Relaxed structures: CoSnH3

In CoSnH3, every Co atom was replaced by Mn or Ni. Each began in the structure of CoSnH3, and the atoms and the lattice relaxed within its symmetry.

CoSnH3 (Cmcm), unstable to distortion according to a learned potential, relaxed in LDA (CP2K):
{"group": "Cmcm", "cell": {"a": 3.174, "b": 12.96, "c": 4.665}, "sites": [["Co", "4c", 0, 0.0697, 0.25], ["H", "4c", 0, 0.4132, 0.75], ["H", "8f", 0, 0.1843, 0.1476], ["Sn", "4c", 0, 0.402, 0.25]]}

MnSnH3 (Cmcm), relaxed in LDA (CP2K) (doubtful: it relaxed to a cell whose proportions differ from the given one's by over 8%):
{"group": "Cmcm", "cell": {"a": 2.892, "b": 14.367, "c": 4.299}, "sites": [["H", "4c", 0, 0.3374, 0.75], ["H", "8f", 0, 0.193, 0.0651], ["Mn", "4c", 0, 0.1042, 0.25], ["Sn", "4c", 0, 0.4245, 0.25]]}

NiSnH3 (Cmcm), unstable to distortion according to a learned potential, relaxed in LDA (CP2K):
{"group": "Cmcm", "cell": {"a": 3.249, "b": 13.597, "c": 4.825}, "sites": [["H", "4c", 0, 0.4437, 0.75], ["H", "8f", 0, 0.1646, 0.1561], ["Ni", "4c", 0, 0.0518, 0.25], ["Sn", "4c", 0, 0.3971, 0.25]]}
